Relaxed structures: NbW2S5Te

One point defect at a time was put into a sheet of NbW2S5Te: S vacancy (site 4 of 5); W vacancy (next to 4 S and 2 Te). The perfect cell has 27 atoms. Its lattice was held, and the atoms relaxed.

A sheet of NbW2S5Te, relaxed in r2SCAN:
27
Lattice="7.4729 6.5062 0 -9.3603 3.2495 0 0 0 16.5758" pbc="T T F"
S 0.711 1.824 6.526
S 0.082 5.076 6.526
S -0.547 8.328 6.526
S -5.402 4.015 6.571
S 3.329 4.018 6.571
S 2.7 7.27 6.571
S -2.34 2.921 6.694
S -2.969 6.173 6.694
S 5.762 6.175 6.694
W -1.056 1.482 8.139
W -4.233 2.555 8.12
Nb -7.368 3.635 8.051
Nb 1.363 3.637 8.051
W -1.685 4.734 8.139
W -4.862 5.807 8.12
W 3.869 5.809 8.12
Nb 0.734 6.889 8.051
W -2.314 7.986 8.139
S 0.794 1.84 9.624
S -5.481 4 9.608
S 3.25 4.002 9.608
S 0.165 5.092 9.624
S 2.621 7.254 9.608
S -0.464 8.344 9.624
Te -2.344 2.92 10.057
Te -2.973 6.172 10.057
Te 5.758 6.175 10.057

A sheet of NbW2S5Te, relaxed in PBEsol:
27
Lattice="7.3646 6.4232 0 -9.2289 3.2129 0 0 0 16.5758" pbc="T T F"
S 0.703 1.802 6.525
S 0.082 5.014 6.525
S -0.539 8.226 6.525
S -5.331 3.967 6.567
S 3.277 3.966 6.567
S 2.655 7.178 6.567
S -2.307 2.886 6.672
S -2.929 6.098 6.672
S 5.679 6.097 6.672
W -1.047 1.464 8.133
W -4.172 2.525 8.12
Nb -7.261 3.594 8.058
Nb 1.346 3.593 8.058
W -1.669 4.676 8.133
W -4.793 5.737 8.12
W 3.814 5.736 8.12
Nb 0.725 6.805 8.058
W -2.29 7.888 8.133
S 0.78 1.817 9.634
S -5.402 3.953 9.62
S 3.205 3.952 9.62
S 0.158 5.029 9.634
S 2.584 7.164 9.62
S -0.463 8.241 9.634
Te -2.311 2.885 10.063
Te -2.933 6.097 10.063
Te 5.675 6.096 10.063

A neutral S vacancy (site 4 of 5) in a sheet of NbW2S5Te, 27-atom cell, relaxed in r2SCAN:
26
Lattice="7.4729 6.5062 0 -9.3603 3.2495 0 0 0 16.5758" pbc="T T F"
S 0.701 1.844 6.507
S -0.549 8.306 6.507
S 3.319 4.021 6.567
S 0.071 5.074 6.574
S 2.692 7.263 6.567
S -2.354 2.927 6.669
S -2.98 6.162 6.669
S 5.769 6.177 6.731
Nb -7.531 3.603 8.043
W -1.056 1.521 8.15
Nb 1.399 3.617 8.083
W 3.837 5.803 8.13
Nb 0.76 6.921 8.083
W -2.3 7.95 8.15
W -4.096 2.392 8.175
W -1.745 4.723 8.166
W -4.796 6.008 8.175
S -5.458 4.005 9.043
S 0.156 5.091 9.627
S 0.784 1.828 9.671
S 3.245 4.056 9.678
S 2.636 7.203 9.678
S -0.478 8.351 9.671
Te 5.758 6.174 10.049
Te -2.321 2.912 10.132
Te -2.955 6.189 10.132

A neutral S vacancy (site 4 of 5) in a sheet of NbW2S5Te, 27-atom cell, relaxed in PBEsol:
26
Lattice="7.3646 6.4232 0 -9.2289 3.2129 0 0 0 16.5758" pbc="T T F"
S 0.697 1.817 6.508
S -0.54 8.21 6.508
S -2.323 2.892 6.65
S 3.269 3.962 6.564
S 0.072 5.012 6.566
S -2.941 6.086 6.65
S 2.647 7.179 6.564
S 5.684 6.098 6.706
W -1.046 1.498 8.136
Nb -7.397 3.567 8.053
Nb 1.374 3.571 8.088
W 3.784 5.731 8.123
Nb 0.743 6.835 8.088
W -2.276 7.856 8.136
W -4.05 2.384 8.175
W -1.724 4.665 8.152
W -4.733 5.914 8.175
S -5.381 3.957 9.143
S 0.147 5.027 9.633
S 0.764 1.8 9.673
S 3.199 4.005 9.679
S 2.598 7.113 9.679
S -0.484 8.251 9.673
Te -2.281 2.877 10.129
Te -2.908 6.116 10.129
Te 5.669 6.095 10.051

A neutral W vacancy (next to 4 S and 2 Te) in a sheet of NbW2S5Te, 27-atom cell, relaxed in r2SCAN:
26
Lattice="7.4729 6.5062 0 -9.3603 3.2495 0 0 0 16.5758" pbc="T T F"
S 0.324 5.123 6.359
S 0.643 1.846 6.505
S -5.379 4.02 6.545
S -0.603 8.283 6.505
S 3.362 4.05 6.561
S 2.742 7.252 6.561
S 5.726 6.168 6.697
S -2.309 2.954 6.839
S -2.928 6.153 6.839
Nb -7.386 3.632 8.017
Nb 1.381 3.705 7.999
Nb 0.776 6.834 7.999
W -4.251 2.518 8.104
W -4.892 5.834 8.104
W -1.095 1.439 8.151
W 3.873 5.81 8.173
W -2.367 8.012 8.151
S 0.775 1.854 9.584
S -5.516 3.993 9.582
S 3.229 3.985 9.634
S 0.221 5.103 9.595
S 2.595 7.263 9.634
S -0.477 8.325 9.584
Te -2.386 2.998 10.073
Te -2.983 6.085 10.073
Te 5.714 6.166 10.17

A neutral W vacancy (next to 4 S and 2 Te) in a sheet of NbW2S5Te, 27-atom cell, relaxed in PBEsol:
26
Lattice="7.3646 6.4232 0 -9.2289 3.2129 0 0 0 16.5758" pbc="T T F"
S 0.262 5.049 6.384
S 0.653 1.819 6.493
S -5.304 3.972 6.539
S -0.58 8.192 6.493
S 3.299 3.994 6.559
S 2.687 7.161 6.559
S 5.635 6.089 6.669
S -2.25 2.956 6.844
S -2.85 6.054 6.844
Nb -7.266 3.593 8.022
Nb 1.344 3.641 8.013
Nb 0.741 6.759 8.013
W -1.062 1.415 8.134
W -4.191 2.5 8.106
W -4.82 5.754 8.106
W -2.322 7.927 8.134
W 3.806 5.735 8.168
S 0.773 1.82 9.598
S -5.433 3.947 9.601
S 3.173 3.936 9.643
S 0.144 5.026 9.601
S 2.547 7.167 9.643
S -0.468 8.236 9.598
Te -2.323 2.946 10.052
Te -2.921 6.036 10.052
Te 5.625 6.087 10.168
